Trigonal AuGaNBr from first principles

This crystal was modelled from AuGaNCl (R3m; itself made from MgO by substitution) by replacing Cl by Br.

How was it computed?
Structure relaxed by r2SCAN in the program VASP. Relaxed separately: PBEsol (Quantum ESPRESSO) and the machine-learned potential PET-OMAD-S.

Computing times, on virtual CPUs of a shared Intel Xeon server
Method | k-points | One run
r2SCAN (VASP) | 12×12×12 | not given
PBEsol (Quantum ESPRESSO) | 12×12×12 | 81 s on 6 CPUs
rSCAN (VASP) | 12×12×12 | not given
PET-OMAD-S | n/a | under 1 s on 1 CPU
One run is the wall time to compute the 4-atom cell from scratch, at fixed geometry with those k-points, plus any analysis of its bands, orbitals and charges, which differs between methods.

A machine-learned potential finds that this structure, once disturbed, distorts and gains at least 356 meV per atom. The formation energy's elemental references include the Br2 molecule. The Fermi velocity is from interpolated bands, which at times puts it 10 to 20% too low. The density of states is a broadened average over interpolated bands, and can be 20% or more from the value at the Fermi level itself.

Where are the atoms?
The crystal is trigonal, R3m (No. 160, hexagonal axes), with a = 3.266 Å, c = 23.231 Å. Its sites are N 3a (0, 0, 0.2859); Br 3a (0, 0, 0.7514); Ga 3a (0, 0, 0.9543); Au 3a (0, 0, 0.5084).

What is known of its stability?
At 0 K, PET-OMAD-S finds it unstable, with imaginary vibration at the zone centre (down to 61i cm⁻¹). In r2SCAN it is unstable against its elements.

What does the calculation predict?
Formation energy (eV/atom): r2SCAN gives 0.135, PBEsol gives 0.154, PET-OMAD-S gives 0.171
Volume per atom (Å³): r2SCAN gives 17.89, PBEsol gives 17.33, PET-OMAD-S gives 17.21
Density of states at E_F (states/eV per atom): r2SCAN gives 0.32, PBEsol gives 0.37
Mean Fermi velocity (10⁵ m/s): r2SCAN gives 2.4, PBEsol gives 2.6

It has no band gap in r2SCAN, and the states at the Fermi level are mainly Br p. With 17×17×17 k-points in place of 12×12×12, r2SCAN gives a mean Fermi velocity of 2.6 × 10⁵ m/s. Local-orbital vdW-DF in the program SIESTA has no result, as it relaxes the crystal to another structure.